Relaxed structures: Hf2ZrO6

In Hf2ZrO6, every Hf atom was replaced by Ti, Ge or Nb. Each began in the structure of Hf2ZrO6, and the atoms and the lattice relaxed within its symmetry.

Ti2ZrO6 (Immm), unstable to distortion according to a learned potential, relaxed in PBE (VASP):
{"group": "Immm", "cell": {"a": 3.531, "b": 4.936, "c": 10.359}, "sites": [["O", "4h", 0, 0.2414, 0.5], ["O", "8l", 0, 0.2563, 0.1726], ["Ti", "4i", 0, 0, 0.3293], ["Zr", "2a", 0, 0, 0]]}

Ge2ZrO6 (Immm), held on the lattice of Hf2ZrO6, relaxed in PBE (VASP):
{"group": "Immm", "cell": {"a": 3.598, "b": 5.088, "c": 10.792}, "sites": [["Ge", "4i", 0, 0, 0.3261], ["O", "4h", 0, 0.2425, 0.5], ["O", "8l", 0, 0.2535, 0.1725], ["Zr", "2a", 0, 0, 0]]}
